Relaxed structures: InGa2AlO6

In InGa2AlO6, every In atom was replaced by Sc, Y or Bi. Each began in the structure of InGa2AlO6, and the atoms and the lattice relaxed within its symmetry.

YGa2AlO6 (Cm), held on the lattice of InGa2AlO6, relaxed in PBEsol:
{"group": "Cm", "cell": {"a": 12.421, "b": 3.095, "c": 5.918, "beta": 103.3}, "sites": [["Al", "2a", 0.152, 0.5, 0.3108], ["Ga", "2a", 0.1115, 0, 0.8094], ["Ga", "2a", 0.41, 0.5, 0.2038], ["O", "2a", 0.0273, 0.5, 0.7609], ["O", "2a", 0.1542, 0, 0.1256], ["O", "2a", 0.1637, 0, 0.539], ["O", "2a", 0.3147, 0.5, 0.4027], ["O", "2a", 0.3218, 0.5, 0.9115], ["O", "2a", 0.494, 0, 0.2576], ["Y", "2a", 0.3508, 0, 0.6787]]}
